Computed properties of HfMo2C2N (P3m1)

This crystal was modelled from HfTi2C2N (P3m1; itself made from TiC by substitution) by replacing Ti by Mo.

r2SCAN: meta-GGA DFT (our DFT code), gave the structure
PBEsol: plane-wave DFT (our DFT code), relaxed for itself

Computing times, on virtual CPUs of a shared Intel Xeon server
Method | k-points | One run
r2SCAN (our DFT code) | 13×13×5 | 89 s on 1 CPU
r2SCAN (VASP) | 13×13×5 | not given
PBEsol (our DFT code) | 13×13×5 | 61 s on 1 CPU
TPSS (VASP) | 13×13×5 | not given
r2SCAN-L (VASP) | 13×13×5 | not given
HSE06 (our DFT code) | 11×11×4 | 64 s on 4 CPUs
One run is the wall time to compute the 6-atom cell from scratch, at fixed geometry with those k-points, plus any analysis of its bands, orbitals and charges, which differs between methods.

The formation energy's elemental references include diamond-cubic C. The plasma energy is the unscreened one, from the bands' slopes on the Fermi surface, which was sampled on a fine grid of its own, and not on the k-mesh. It is not the plasmon's energy, which is shifted by transitions between bands. Among metals that have been measured, Drude fits to optical data mostly come within 10% of such values for simple and noble metals. They are up to about 40% lower for transition metals and their compounds, and lower still for strongly correlated ones. The mean over directions is a root mean square, and can be far from the value in any one direction: here the values in the basal plane and along c differ by a factor of up to 6.0. In so anisotropic a metal, the value for the direction that conducts least is rough, and can be off twofold or more. Spin-orbit coupling can matter with Hf: in tests on metals with 5d elements, it lowered the plasma energy by 5% typically and 17% at most. The product ρλ of resistivity and mean free path follows from the Fermi surface alone, which was sampled on a fine grid of its own, and not on the k-mesh. It assumes one mean free path λ for all electrons, and gives neither ρ nor λ by itself. The smaller it is, the less resistivity a thin film's or wire's surfaces add. As a guide to real films it is rough: among metals that have been measured, fits to resistivity against thickness match it for some, and are larger for most, at times tenfold. The mean over directions is a harmonic one, and can be far from the value in any one direction: here the values in the basal plane and along c differ more than tenfold. Spin-orbit coupling can matter with Hf: in tests on W and Pt, it raised ρλ by 10 to 25%.

Method | Formation energy (eV/atom) | Volume per atom (Å³) | Drude plasma energy (mean over directions), in eV | Resistivity times mean free path, ρλ (mean over directions), in 10⁻¹⁶ Ω m²
r2SCAN | −0.533 | 11.18 | 3.46 | 17.8
PBEsol | −0.497 | 10.91 | 3.47 | 16.5

It has no band gap in r2SCAN, and the states at the Fermi level are mainly Mo d. It has none in HSE06 either.

At 0 K, PBEsol finds it unstable against strain.

The crystal is trigonal (P3m1). Its primitive cell in POSCAR format:
HfMo2C2N
1.0
3.2064 0 0
-1.6032 2.7768 0
0 0 7.5356
C N Mo Hf
2 1 2 1
Direct
0 0 0.4891
0.6667 0.3333 0.1511
0.3333 0.6667 0.8233
0 0 0.0437
0.3333 0.6667 0.3248
0.6667 0.3333 0.6679